Relaxed structures: NbRu2Pt

One point defect at a time was put into NbRu2Pt: Pt-on-Nb antisite; Pt vacancy. The perfect cell has 32 atoms. Its lattice was held, and the atoms relaxed.

A neutral Pt-on-Nb antisite in NbRu2Pt (P4/mmm), 32-atom cell, relaxed in r2SCAN:
{"group": "I4/mmm", "cell": {"a": 7.836, "c": 15.393}, "sites": [["Nb", "2b", 0, 0, 0.5], ["Nb", "4c", 0, 0.5, 0], ["Nb", "4d", 0, 0.5, 0.25], ["Nb", "4e", 0, 0, 0.2527], ["Pt", "2a", 0, 0, 0], ["Pt", "8f", 0.25, 0.25, 0.25], ["Pt", "8h", 0.2494, 0.2494, 0], ["Ru", "16n", 0, 0.2476, 0.1247], ["Ru", "16n", 0, 0.2507, 0.3747]]}

A neutral Pt-on-Nb antisite in NbRu2Pt (P4/mmm), 32-atom cell, relaxed in PBEsol:
{"group": "I4/mmm", "cell": {"a": 7.793, "c": 15.311}, "sites": [["Nb", "2b", 0, 0, 0.5], ["Nb", "4c", 0, 0.5, 0], ["Nb", "4d", 0, 0.5, 0.25], ["Nb", "4e", 0, 0, 0.2524], ["Pt", "2a", 0, 0, 0], ["Pt", "8f", 0.25, 0.25, 0.25], ["Pt", "8h", 0.2497, 0.2497, 0], ["Ru", "16n", 0, 0.2477, 0.1246], ["Ru", "16n", 0, 0.2509, 0.3747]]}

A neutral Pt vacancy in NbRu2Pt (P4/mmm), 32-atom cell, relaxed in r2SCAN:
{"group": "I4/mmm", "cell": {"a": 7.836, "c": 15.393}, "sites": [["Nb", "8f", 0.25, 0.25, 0.25], ["Nb", "8h", 0.2443, 0.2443, 0.5], ["Pt", "2a", 0, 0, 0], ["Pt", "4c", 0, 0.5, 0], ["Pt", "4d", 0, 0.5, 0.25], ["Pt", "4e", 0, 0, 0.2508], ["Ru", "16n", 0, 0.2465, 0.3757], ["Ru", "16n", 0, 0.2495, 0.1246]]}

A neutral Pt vacancy in NbRu2Pt (P4/mmm), 32-atom cell, relaxed in PBEsol:
{"group": "I4/mmm", "cell": {"a": 7.793, "c": 15.311}, "sites": [["Nb", "8f", 0.25, 0.25, 0.25], ["Nb", "8h", 0.2439, 0.2439, 0.5], ["Pt", "2a", 0, 0, 0], ["Pt", "4c", 0, 0.5, 0], ["Pt", "4d", 0, 0.5, 0.25], ["Pt", "4e", 0, 0, 0.2507], ["Ru", "16n", 0, 0.2466, 0.3756], ["Ru", "16n", 0, 0.2495, 0.1244]]}
